Computed properties of In2GaAlSe4 (I-4)

This crystal was built from In2GaAlS4 (I-4) by replacing S by Se.

Method
HSE06: hybrid DFT (VASP), gave the structure
r2SCAN: meta-GGA DFT (VASP), relaxed for itself
SCAN: meta-GGA DFT (VASP), at the HSE06 geometry
TASK: meta-GGA DFT (GPAW), at the HSE06 geometry

Computing times, on virtual CPUs of a shared Intel Xeon server
Method | k-points | One run
HSE06 (VASP) | 3×3×3 | not given
r2SCAN (VASP) | 5×5×5 | not given
SCAN (VASP) | 5×5×5 | not given
TASK (GPAW) | 5×5×5 | 2.7 min on 2 CPUs
B1WC (VASP) | 3×3×3 | not given
One run is the wall time to compute the 8-atom cell from scratch, at fixed geometry with those k-points, plus any analysis of its bands, orbitals and charges, which differs between methods. Semilocal runs correct the energies, forces and stresses of HSE06 (VASP) for a coarse k-mesh, and a single run's time leaves them out.

TASK is a meta-GGA for band gaps, whose exchange depends strongly on the kinetic energy density, with LDA correlation. The HSE06 k-mesh is coarse, which can put its gap about 0.05 eV off.

Structure
The crystal is tetragonal (I-4). Its primitive cell in POSCAR format:
In2GaAlSe4
1.0
-3.6225 3.6225 4.2978
3.6225 -3.6225 4.2978
3.6225 3.6225 -4.2978
Al Se Ga In
1 4 1 2
Direct
0.75 0.25 0.5
0.6235 0.2111 0.0894
0.4659 0.3765 0.5876
0.1217 0.5341 0.9106
0.7889 0.8783 0.4124
0.5 0.5 0
0 0 0
0.25 0.75 0.5

Al has 4 Se at 2.40 Å; In has 4 Se at 3.23 to 3.24 Å; Ga has 4 Se at 2.42 Å.

Properties
Property | Method and value
Band gap (eV) | HSE06 gives 1.96, r2SCAN gives 1.62, SCAN gives 1.71, TASK gives 2.34
Formation energy (eV/atom) | HSE06 gives −0.614, r2SCAN gives −0.625
Volume per atom (Å³) | HSE06 gives 28.20, r2SCAN gives 27.86
Harmonic-mean electron mass (m_e) | TASK gives 0.738
Harmonic-mean hole mass (m_e) | r2SCAN gives 0.51, TASK gives 0.55

In HSE06 the gap is indirect. PBEsol in the program VASP disagrees on the harmonic-mean electron mass, giving 0.300 m_e. The machine-learned potential SevenNet-0 has no result, as it relaxes the parent to another structure.